Computed properties of YBiTeSe (R3m)

The starting structure is that of BiSe (Fm-3m), with half of the Bi replaced by Y and half of the Se replaced by Te in one ordered arrangement.

We optimised the atoms and lattice with plane-wave PBEsol in GPAW, keeping the symmetry. For comparison we relaxed it with the machine-learned potential SevenNet-l3i5 and PBE (VASP).

Computing times, on virtual CPUs of a shared server
Method | k-points | One run
PBEsol (GPAW) | 11×11×11 | 2.6 min on 6 CPUs
PBE (VASP) | 11×11×11 | not given
r2SCAN+rVV10 (VASP) | 11×11×11 | not given
SevenNet-l3i5 | n/a | under 1 s on 1 CPU
One run is the wall time to compute the 4-atom cell from scratch, at fixed geometry with those k-points, plus any analysis of its bands, orbitals and charges, which differs between methods.

A machine-learned potential finds that this structure, once disturbed, distorts and gains at least 300 meV per atom. The density of states is a broadened average over interpolated bands, and can be 20% or more from the value at the Fermi level itself. The Fermi velocity is from interpolated bands, which at times puts it 10 to 20% too low.

Property | Method and value
Formation energy (eV/atom) | PBEsol gives −0.706, SevenNet-l3i5 gives −0.796, PBE gives −0.693
Volume per atom (Å³) | PBEsol gives 29.27, SevenNet-l3i5 gives 30.45, PBE gives 31.19
Density of states at E_F (states/eV per atom) | PBEsol gives 0.53, PBE gives 0.50
Mean Fermi velocity (10⁵ m/s) | PBEsol gives 4.5, PBE gives 4.2

It has no band gap in PBEsol, and the states at the Fermi level are mainly Bi p and Y d.

At 0 K, SevenNet-l3i5 finds it unstable against strain.

The crystal is trigonal (R3m). Its primitive cell in POSCAR format:
YBiTeSe
1.0
-2.284 3.9559 0
2.284 3.9559 0
-2.284 -1.3186 -6.4799
Se Y Te Bi
1 1 1 1
Direct
0.7468 0.5064 0.7596
0.4891 0.0219 0.5328
0.2413 0.5173 0.276
0.0228 0.9544 0.9316